Relaxed structures: MgGeSbAs

In MgGeSbAs, a fraction x of the Sb atoms was replaced by P. Every composition used one cell of 8 atoms with 2 of these sites, and the atoms and the lattice relaxed.

MgGeSbAs (I212121), relaxed in LDA (Quantum ESPRESSO):
{"group": "I2_12_12_1", "cell": {"a": 6.033, "b": 6.2, "c": 11.477}, "sites": [["As", "4b", 0.25, 0.4669, 0], ["Ge", "4c", 0, 0.25, 0.8803], ["Mg", "4c", 0, 0.25, 0.3937], ["Sb", "4a", 0.2414, 0, 0.75]]}

MgGeSbAs (I212121), relaxed in MS2 (GPAW):
{"group": "I2_12_12_1", "cell": {"a": 6.112, "b": 6.243, "c": 11.629}, "sites": [["As", "4b", 0.25, 0.0335, 0], ["Ge", "4c", 0, 0.25, 0.1185], ["Mg", "4c", 0, 0.25, 0.6087], ["Sb", "4a", 0.2354, 0.5, 0.25]]}

MgGeSbAs (I212121), relaxed in HSE12 (VASP):
{"group": "I2_12_12_1", "cell": {"a": 6.092, "b": 6.233, "c": 11.6}, "sites": [["As", "4b", 0.25, 0.4661, 0], ["Ge", "4c", 0, 0.25, 0.8815], ["Mg", "4c", 0, 0.25, 0.3918], ["Sb", "4a", 0.2373, 0, 0.75]]}

Mg2Ge2SbAs2P (C2), relaxed in PBEsol (GPAW):
{"group": "C2", "cell": {"a": 12.522, "b": 6.027, "c": 6.055, "beta": 117.39}, "sites": [["As", "4c", 0.2496, 0.6187, 0.7232], ["Ge", "4c", 0.1262, 0.3582, 0.3913], ["Mg", "4c", 0.13, 0.8978, 0.8581], ["P", "2b", 0, 0.1479, 0.5], ["Sb", "2a", 0, 0.6024, 0]]}

Mg2Ge2SbAs2P (C2), relaxed in r2SCAN (VASP):
{"group": "C2", "cell": {"a": 12.589, "b": 6.02, "c": 6.044, "beta": 117.24}, "sites": [["As", "4c", 0.2497, 0.6191, 0.7232], ["Ge", "4c", 0.1264, 0.3578, 0.3922], ["Mg", "4c", 0.1299, 0.8975, 0.8581], ["P", "2b", 0, 0.1484, 0.5], ["Sb", "2a", 0, 0.6028, 0]]}

Mg2Ge2SbAs2P (C2), relaxed in LDA (Quantum ESPRESSO):
{"group": "C2", "cell": {"a": 12.418, "b": 5.964, "c": 5.991, "beta": 117.32}, "sites": [["As", "4c", 0.2496, 0.619, 0.724], ["Ge", "4c", 0.1262, 0.358, 0.3918], ["Mg", "4c", 0.1301, 0.8978, 0.8585], ["P", "2b", 0, 0.1472, 0.5], ["Sb", "2a", 0, 0.6033, 0]]}

Mg2Ge2SbAs2P (C2), relaxed in MS2 (GPAW):
{"group": "C2", "cell": {"a": 12.595, "b": 6.018, "c": 6.04, "beta": 117.34}, "sites": [["As", "4c", 0.2497, 0.6201, 0.7225], ["Ge", "4c", 0.1266, 0.3584, 0.3926], ["Mg", "4c", 0.1291, 0.897, 0.8583], ["P", "2b", 0, 0.149, 0.5], ["Sb", "2a", 0, 0.6, 0]]}

Mg2Ge2SbAs2P (C2), relaxed in HSE12 (VASP):
{"group": "C2", "cell": {"a": 12.536, "b": 5.999, "c": 6.029, "beta": 117.27}, "sites": [["As", "4c", 0.2498, 0.6191, 0.7217], ["Ge", "4c", 0.1264, 0.3583, 0.392], ["Mg", "4c", 0.1299, 0.8971, 0.8588], ["P", "2b", 0, 0.1494, 0.5], ["Sb", "2a", 0, 0.6016, 0]]}

MgGeAsP (I212121), relaxed in HSE06 (VASP):
{"group": "I2_12_12_1", "cell": {"a": 5.806, "b": 5.889, "c": 10.865}, "sites": [["As", "4a", 0.2287, 0, 0.25], ["Ge", "4c", 0, 0.25, 0.1218], ["Mg", "4c", 0, 0.25, 0.6169], ["P", "4b", 0.25, 0.466, 0]]}

MgGeAsP (I212121), relaxed in PBEsol (GPAW):
{"group": "I2_12_12_1", "cell": {"a": 5.818, "b": 5.914, "c": 10.825}, "sites": [["As", "4a", 0.231, 0.5, 0.75], ["Ge", "4c", 0, 0.25, 0.8776], ["Mg", "4c", 0, 0.25, 0.3846], ["P", "4b", 0.25, 0.0339, 0]]}

MgGeAsP (I212121), relaxed in LDA (Quantum ESPRESSO):
{"group": "I2_12_12_1", "cell": {"a": 5.756, "b": 5.856, "c": 10.734}, "sites": [["As", "4a", 0.2316, 0, 0.25], ["Ge", "4c", 0, 0.25, 0.1222], ["Mg", "4c", 0, 0.25, 0.6156], ["P", "4b", 0.25, 0.4665, 0]]}

MgGeAsP (I212121), relaxed in MS2 (GPAW):
{"group": "I2_12_12_1", "cell": {"a": 5.809, "b": 5.895, "c": 10.889}, "sites": [["As", "4a", 0.229, 0.5, 0.75], ["Ge", "4c", 0, 0.25, 0.8778], ["Mg", "4c", 0, 0.25, 0.3837], ["P", "4b", 0.25, 0.0338, 0]]}

MgGeAsP (I212121), relaxed in HSE12 (VASP):
{"group": "I2_12_12_1", "cell": {"a": 5.799, "b": 5.877, "c": 10.82}, "sites": [["As", "4a", 0.2278, 0.5, 0.75], ["Ge", "4c", 0, 0.25, 0.8782], ["Mg", "4c", 0, 0.25, 0.3829], ["P", "4b", 0.25, 0.0344, 0]]}
